Relaxed structures: TiGe2O6

Hydrostatic pressure was applied to TiGe2O6. The atoms and the lattice relaxed at each pressure.

TiGe2O6 (C222), at 2.5 GPa, relaxed in PBEsol (VASP):
{"group": "C222", "cell": {"a": 5.333, "b": 9.633, "c": 6.027}, "sites": [["Ge", "4k", 0.25, 0.25, 0.3391], ["O", "4h", 0, 0.1942, 0.5], ["O", "8l", 0.1919, 0.393, 0.173], ["Ti", "2b", 0, 0.5, 0]]}

TiGe2O6 (C222), at 5 GPa, relaxed in PBEsol (VASP):
{"group": "C222", "cell": {"a": 5.239, "b": 9.529, "c": 6.032}, "sites": [["Ge", "4k", 0.25, 0.25, 0.3384], ["O", "4h", 0, 0.191, 0.5], ["O", "8l", 0.1973, 0.3941, 0.1721], ["Ti", "2b", 0, 0.5, 0]]}

TiGe2O6 (C222), at 7.5 GPa, relaxed in PBEsol (VASP):
{"group": "C222", "cell": {"a": 5.115, "b": 9.402, "c": 6.077}, "sites": [["Ge", "4k", 0.25, 0.25, 0.3372], ["O", "4h", 0, 0.1873, 0.5], ["O", "8l", 0.2043, 0.3953, 0.1707], ["Ti", "2b", 0, 0.5, 0]]}
